Relaxed structures: MgZnSn4O10

In MgZnSn4O10, one Sn atom in 12 (site 1 of 2) was replaced by Ga, In or Sb. All runs used one cell of 48 atoms, in which the atoms and the lattice relaxed.

Ga substituting for Sn (site 1 of 2) in MgZnSn4O10 (Amm2), 1 in 12, spin-polarized, relaxed in PBE:
48
Lattice="5.9814 -5.2239 -0.0342 -5.9814 -5.2239 -0.0342 0 -0.068 -10.2811" pbc="T T T"
O -1.985 -8.458 -9.668
O 1.985 -8.458 -9.668
Sn 0 -9.067 -9.639
Sn -1.995 -3.839 -9.614
Sn 1.995 -3.839 -9.614
O 0 -3.231 -9.616
O -1.972 -5.8 -9.148
O 1.972 -5.8 -9.148
O 0 -0.573 -9.094
Mg -1.992 -7.234 -7.755
Mg 1.992 -7.234 -7.755
O 0 -8.133 -7.743
O -2.022 -2.887 -7.74
O 2.022 -2.887 -7.74
Mg 0 -2.014 -7.685
O -2.013 -5.8 -6.366
O 2.013 -5.8 -6.366
O 0 -0.608 -6.266
Sn 0 -9.112 -5.858
Sn -1.959 -3.839 -5.851
Sn 1.959 -3.839 -5.851
O 0 -3.26 -5.918
O -2.004 -8.461 -5.846
O 2.004 -8.461 -5.846
O 0 -7.338 -4.502
Sn -2.039 -6.718 -4.508
Sn 2.039 -6.718 -4.508
O -1.922 -2.086 -4.503
O 1.922 -2.086 -4.503
Ga 0 -1.447 -4.46
O 0 -10.04 -4.018
O -1.972 -4.76 -3.996
O 1.972 -4.76 -3.996
Zn 0 -8.581 -2.683
Zn -1.899 -3.303 -2.658
Zn 1.899 -3.303 -2.658
O -2.026 -7.608 -2.609
O 2.026 -7.608 -2.609
O 0 -2.342 -2.591
O 0 -9.891 -1.237
O -1.98 -4.649 -1.218
O 1.98 -4.649 -1.218
O 0 -7.232 -0.706
Sn -1.994 -6.627 -0.748
Sn 1.994 -6.627 -0.748
Sn 0 -1.417 -0.707
O -1.995 -1.979 -0.604
O 1.995 -1.979 -0.604

In substituting for Sn (site 1 of 2) in MgZnSn4O10 (Amm2), 1 in 12, spin-polarized, relaxed in PBE:
48
Lattice="6.0244 -5.2499 -0.0035 -6.0244 -5.2499 -0.0035 0 -0.0069 -10.3159" pbc="T T T"
Sn 0 -9.067 -9.615
O -2.002 -8.454 -9.645
O 2.002 -8.454 -9.645
Sn -2.014 -3.811 -9.622
Sn 2.014 -3.811 -9.622
O 0 -3.203 -9.628
O -1.991 -5.774 -9.139
O 1.991 -5.774 -9.139
O 0 -0.529 -9.116
O 0 -8.082 -7.759
Mg -2.015 -7.22 -7.745
Mg 2.015 -7.22 -7.745
O -2.023 -2.859 -7.749
O 2.023 -2.859 -7.749
Mg 0 -1.986 -7.707
O -2.069 -5.78 -6.357
O 2.069 -5.78 -6.357
O 0 -0.481 -6.394
Sn 0 -9.054 -5.874
O -2.01 -8.45 -5.874
O 2.01 -8.45 -5.874
Sn -1.999 -3.824 -5.853
Sn 1.999 -3.824 -5.853
O 0 -3.243 -5.927
O 0 -7.246 -4.602
Sn -2.014 -6.717 -4.492
Sn 2.014 -6.717 -4.492
O -2.045 -2.126 -4.464
O 2.045 -2.126 -4.464
In 0 -1.42 -4.438
O 0 -9.88 -3.997
O -1.995 -4.755 -3.989
O 1.995 -4.755 -3.989
Zn 0 -8.57 -2.567
O -1.959 -7.613 -2.57
O 1.959 -7.613 -2.57
Zn -1.952 -3.339 -2.611
Zn 1.952 -3.339 -2.611
O 0 -2.431 -2.487
O 0 -9.974 -1.17
O -2.022 -4.7 -1.181
O 2.022 -4.7 -1.181
Sn -2.005 -6.679 -0.692
Sn 2.005 -6.679 -0.692
Sn 0 -1.452 -0.665
O 0 -7.289 -0.628
O -2.022 -2.023 -0.606
O 2.022 -2.023 -0.606

Sb substituting for Sn (site 1 of 2) in MgZnSn4O10 (Amm2), 1 in 12, relaxed in PBE:
48
Lattice="6.0019 -5.2509 0.0069 -6.0019 -5.2509 0.0069 0 0.0136 -10.4056" pbc="T T T"
Sn 0 -9.061 -9.698
O -2.004 -8.439 -9.705
O 2.004 -8.439 -9.705
Sn -1.997 -3.823 -9.693
Sn 1.997 -3.823 -9.693
O 0 -3.187 -9.697
O -2.014 -5.781 -9.194
O 2.014 -5.781 -9.194
O 0 -0.515 -9.206
O 0 -8.118 -7.788
Mg -1.998 -7.2 -7.795
Mg 1.998 -7.2 -7.795
O -1.994 -2.86 -7.791
O 1.994 -2.86 -7.791
Mg 0 -1.957 -7.834
O -1.952 -5.787 -6.382
O 1.952 -5.787 -6.382
O 0 -0.555 -6.376
Sn 0 -9.057 -5.898
O -1.998 -8.445 -5.859
O 1.998 -8.445 -5.859
Sn -2.012 -3.824 -5.915
Sn 2.012 -3.824 -5.915
O 0 -3.174 -5.836
O -1.973 -1.964 -4.629
O 1.973 -1.964 -4.629
O 0 -7.321 -4.494
Sn -1.993 -6.655 -4.494
Sn 1.993 -6.655 -4.494
Sb 0 -1.44 -4.542
O 0 -10.016 -4.017
O -2.009 -4.672 -4.024
O 2.009 -4.672 -4.024
O 0 -2.325 -2.667
Zn 0 -8.572 -2.585
O -2.038 -7.608 -2.602
O 2.038 -7.608 -2.602
Zn -2.042 -3.345 -2.567
Zn 2.042 -3.345 -2.567
O 0 -9.958 -1.176
O -1.983 -4.724 -1.164
O 1.983 -4.724 -1.164
Sn -2.007 -6.689 -0.668
Sn 2.007 -6.689 -0.668
Sn 0 -1.422 -0.683
O 0 -7.299 -0.649
O -1.988 -2.055 -0.647
O 1.988 -2.055 -0.647
